Crystal record: PdAlTe4 (C2/m)

The starting structure is a calculated one from the Alexandria database (agm005813793).

How was it computed?
r2SCAN: meta-GGA DFT (our DFT code), gave the structure
HSE06: hybrid DFT (our DFT code), relaxed for itself
PBEsol: plane-wave DFT (our DFT code), relaxed for itself
PET-OMAD-S: machine-learned potential, relaxed for itself

Computing times, on virtual CPUs of a shared AMD EPYC server
Method | k-points | One run
r2SCAN (our DFT code) | 9×9×9 | 2.9 min on 1 CPU
PBEsol (our DFT code) | 9×9×9 | 1.9 min on 1 CPU
OFR2 (VASP) | 9×9×9 | not given
r2SCAN+SOC (our DFT code) | 9×9×9 | 2.1 min on 4 CPUs
HSE06 (our DFT code) | 7×7×7 | 47 s on 8 CPUs
PET-OMAD-S | n/a | under 1 s on 1 CPU
PBEsol+DMFT (w2dynamics) | 8×8×6 | not given
One run is the wall time to compute the 6-atom cell from scratch, at fixed geometry with those k-points, plus any analysis of its bands, orbitals and charges, which differs between methods. DMFT's k-points and times are for primitive cells, which can have fewer atoms, and one run covers its bands and all the iterations of its loop.

HSE06 tends to make a metal's bands too wide and its moments too large, so a GGA is often nearer to measurement. The density of states is a broadened average over interpolated bands, and can be 20% or more from the value at the Fermi level itself.

Where are the atoms?
data_PdAlTe4
_symmetry_space_group_name_H-M 'C2/m'
_symmetry_Int_Tables_number 12
_cell_length_a 12.896
_cell_length_b 4.076
_cell_length_c 6.955
_cell_angle_alpha 90
_cell_angle_beta 119.66
_cell_angle_gamma 90
loop_
_atom_site_label
_atom_site_fract_x
_atom_site_fract_y
_atom_site_fract_z
Al1 0 0.5 0.5
Pd1 0 0 0
Te1 0.1297 0 0.4454
Te2 0.3709 0 0.0426

What is known of its stability?
At 0 K, r2SCAN finds no imaginary vibration at the zone centre, though HSE06 finds almost no stiffness against one strain.

What does the calculation predict?
Property | r2SCAN | HSE06 | PBEsol | PET-OMAD-S
Formation energy (eV/atom) | −0.329 | −0.364 | −0.322 | −0.303
Volume per atom (Å³) | 26.47 | 25.82 | 25.04 | 25.13
Bulk modulus (GPa) | n/a | n/a | 60 | 56
Density of states at E_F (states/eV per atom) | 0.44 | 0.35 | 0.47 | n/a
Shear modulus (GPa) | n/a | n/a | 21 | 21
Debye temperature from elasticity (K) | n/a | n/a | 195 | 196
Highest phonon at Γ (cm⁻¹) | 275 | 286 | 278 | 262

It has no band gap in r2SCAN, and the states at the Fermi level are mainly Te p. It has none in HSE06 either. Dynamical mean-field theory (PBEsol+DMFT in w2dynamics; U = 5.1 eV and J = 0.7 eV on Pd d; a static U of 2 eV on Te p) describes the paramagnet at 600 K. Such results depend on U and J, and some true Mott insulators stay metals. The paramagnet is a Fermi liquid. It has a mass enhancement of 1.0 and no large unscreened d moment.